Relaxed structures: ZnO

In ZnO, every O atom was replaced by S, Se or Te. Each began in the structure of ZnO, and the atoms and the lattice relaxed within its symmetry.

ZnS (I4/m), relaxed in r2SCAN:
{"group": "I4/m", "cell": {"a": 9.857, "c": 3.833}, "sites": [["S", "8h", 0.1057, 0.7208, 0], ["Zn", "8h", 0.1251, 0.2977, 0]]}

ZnSe (I4/m), relaxed in r2SCAN:
{"group": "I4/m", "cell": {"a": 10.383, "c": 4.008}, "sites": [["Se", "8h", 0.1049, 0.7229, 0], ["Zn", "8h", 0.1259, 0.3001, 0]]}

ZnTe (I4/m), relaxed in r2SCAN:
{"group": "I4/m", "cell": {"a": 11.233, "c": 4.306}, "sites": [["Te", "8h", 0.1037, 0.7248, 0], ["Zn", "8h", 0.127, 0.3021, 0]]}
